Computed properties of BaBi2Sc2Se7 (R32)

BaBi2Sc2Se7 was derived from BaBi2Al2O7 (R32) by replacing Al by Sc, then replacing O by Se.

Structure relaxed by HSE06 in the program VASP. Relaxed separately: r2SCAN (VASP), the machine-learned potential SevenNet-l3i5 and PBEsol (VASP).

Computing times, on virtual CPUs of a shared Intel Xeon server
Method | k-points | One run
HSE06 (VASP) | 3×3×3 | 22 min on 16 CPUs
PBEsol (VASP) | 5×5×5 | 4.4 min on 4 CPUs
r2SCAN (VASP) | 5×5×5 | 4 min on 8 CPUs
SevenNet-l3i5 | n/a | under 1 s on 1 CPU
One run is the wall time to compute the 12-atom cell from scratch, at fixed geometry with those k-points, plus any analysis of its bands, orbitals and charges, which differs between methods. Semilocal runs correct the energies, forces and stresses of HSE06 (VASP) for a coarse k-mesh, and a single run's time leaves them out.

A machine-learned potential finds that this structure, once disturbed, distorts and gains at least 89 meV per atom. Spin-orbit coupling is left out of the properties listed below, though the crystal holds Bi. The HSE06 k-mesh is coarse, which can put its gap about 0.05 eV off.

data_BaBi2Sc2Se7
_symmetry_space_group_name_H-M 'R32'
_symmetry_Int_Tables_number 155
_cell_length_a 7.174
_cell_length_b 7.174
_cell_length_c 33.781
_cell_angle_alpha 90
_cell_angle_beta 90
_cell_angle_gamma 120
loop_
_atom_site_label
_atom_site_fract_x
_atom_site_fract_y
_atom_site_fract_z
Se1 0 0 0.5
Se2 0.3644 0.0057 0.0612
Sc1 0 0 0.4262
Ba1 0 0 0
Bi1 0 0 0.2315

Ba has 6 Se at 3.32 Å; Sc has 4 Se at 2.49 to 2.56 Å; Bi has 3 Se at 2.65 Å.

Property | Method and value
Band gap (eV) | HSE06 gives 2.94, r2SCAN gives 2.36, PBEsol gives 2.00
Formation energy (eV/atom) | HSE06 gives −1.148, r2SCAN gives −1.158, SevenNet-l3i5 gives −0.997, PBEsol gives −0.918
Volume per atom (Å³) | HSE06 gives 41.83, r2SCAN gives 41.73, SevenNet-l3i5 gives 42.82, PBEsol gives 40.64
Harmonic-mean electron mass (m_e) | r2SCAN gives 1.964, PBEsol gives 1.843
Harmonic-mean hole mass (m_e) | r2SCAN gives 3.06, PBEsol gives 2.68

In HSE06 the gap is nearly direct; the valence edge is mainly Se p.

At 0 K, SevenNet-l3i5 finds it unstable, with imaginary vibration at the zone centre (down to 39i cm⁻¹).